Relaxed structures: ZrAu

Films of ZrAu were cut with (110) or (101) faces. Each has the bulk's composition, and bare surfaces. Indices refer to the conventional cell of the ordered crystal (P4/mmm). On the cubic axes of the simpler crystal in which Zr and Au aren't told apart, (110) is of the type {100} and (101) is of the type {111}. The in-plane lattice was held at the bulk's, and all atoms relaxed.

ZrAu (P4/mmm), relaxed in r2SCAN (our DFT code):
{"group": "P4/mmm", "cell": {"a": 3.121, "c": 4.015}, "sites": [["Au", "1d", 0.5, 0.5, 0.5], ["Zr", "1a", 0, 0, 0]]}

ZrAu (P4/mmm), relaxed in PBEsol (our DFT code):
{"group": "P4/mmm", "cell": {"a": 3.072, "c": 4.018}, "sites": [["Au", "1d", 0.5, 0.5, 0.5], ["Zr", "1a", 0, 0, 0]]}

ZrAu (P4/mmm), relaxed in SCAN+rVV10 (VASP):
{"group": "P4/mmm", "cell": {"a": 3.125, "c": 3.908}, "sites": [["Au", "1d", 0.5, 0.5, 0.5], ["Zr", "1a", 0, 0, 0]]}

ZrAu (P4/mmm), relaxed in LDA (SIESTA):
{"group": "P4/mmm", "cell": {"a": 3.06, "c": 3.969}, "sites": [["Au", "1d", 0.5, 0.5, 0.5], ["Zr", "1a", 0, 0, 0]]}

The (110) surface of ZrAu (P4/mmm), 10.7 Å film, relaxed in r2SCAN (our DFT code):
10
Lattice="4.0154 0 0 0 4.413 0 0 0 21.5521" pbc="T T F"
Zr 0 2.206 6.42
Au 2.008 0 6.517
Au 2.008 2.206 8.522
Zr 0 0 8.598
Au 2.008 0 10.776
Zr 0 2.206 10.776
Zr 0 0 12.954
Au 2.008 2.206 13.03
Au 2.008 0 15.035
Zr 0 2.206 15.132

The (110) surface of ZrAu (P4/mmm), 10.7 Å film, relaxed in PBEsol (our DFT code):
10
Lattice="4.0188 0 0 0 4.3431 0 0 0 21.5521" pbc="T T F"
Zr 0 2.172 6.482
Au 2.009 0 6.575
Zr 0 0 8.63
Au 2.009 2.172 8.571
Au 2.009 0 10.776
Zr 0 2.172 10.776
Zr 0 0 12.922
Au 2.009 2.172 12.981
Au 2.009 0 14.977
Zr 0 2.172 15.07

The (110) surface of ZrAu (P4/mmm), 10.7 Å film, relaxed in SCAN+rVV10 (VASP):
10
Lattice="3.9076 0 0 0 4.4195 0 0 0 21.5521" pbc="T T F"
Zr 0 2.21 6.35
Au 1.954 0 6.518
Au 1.954 2.21 8.443
Zr 0 0 8.619
Au 1.954 0 10.776
Zr 0 2.21 10.776
Zr 0 0 12.933
Au 1.954 2.21 13.109
Au 1.954 0 15.034
Zr 0 2.21 15.202

The (110) surface of ZrAu (P4/mmm), 10.7 Å film, relaxed in LDA (SIESTA):
10
Lattice="3.9687 0 0 0 4.3274 0 0 0 21.5521" pbc="T T F"
Zr 0 2.164 6.486
Au 1.984 0 6.574
Zr 0 0 8.631
Au 1.984 2.164 8.606
Au 1.984 0 10.776
Zr 0 2.164 10.776
Zr 0 0 12.921
Au 1.984 2.164 12.947
Au 1.984 0 14.978
Zr 0 2.164 15.066

The (101) surface of ZrAu (P4/mmm), 9.8 Å film, relaxed in r2SCAN (our DFT code):
8
Lattice="5.0826 0 0 0 3.1205 0 0 0 20.3138" pbc="T T F"
Au 0.894 1.56 6.507
Zr 3.433 0 6.568
Zr 1.518 0 8.961
Au 4.046 1.56 8.954
Zr 4.839 0 11.353
Au 2.31 1.56 11.36
Zr 2.924 0 13.746
Au 0.38 1.56 13.807

The (101) surface of ZrAu (P4/mmm), 9.8 Å film, relaxed in PBEsol (our DFT code):
8
Lattice="5.0568 0 0 0 3.071 0 0 0 20.3138" pbc="T T F"
Au 0.852 1.536 6.546
Zr 3.376 0 6.596
Zr 1.502 0 8.969
Au 4.016 1.536 8.962
Zr 4.822 0 11.345
Au 2.308 1.536 11.352
Zr 2.948 0 13.718
Au 0.415 1.536 13.768

The (101) surface of ZrAu (P4/mmm), 9.8 Å film, relaxed in SCAN+rVV10 (VASP):
8
Lattice="4.9965 0 0 0 3.125 0 0 0 20.3138" pbc="T T F"
Au 0.992 1.563 6.527
Zr 3.498 0 6.574
Zr 1.534 0 8.953
Au 4.012 1.563 8.972
Au 2.236 1.563 11.342
Zr 4.715 0 11.361
Zr 2.751 0 13.74
Au 0.26 1.563 13.787

The (101) surface of ZrAu (P4/mmm), 9.8 Å film, relaxed in LDA (SIESTA):
8
Lattice="5.0097 0 0 0 3.0599 0 0 0 20.3138" pbc="T T F"
Zr 3.392 0 6.609
Au 0.894 1.53 6.565
Zr 1.502 0 8.966
Au 3.995 1.53 8.971
Zr 4.763 0 11.348
Au 2.27 1.53 11.343
Zr 2.873 0 13.704
Au 0.361 1.53 13.749
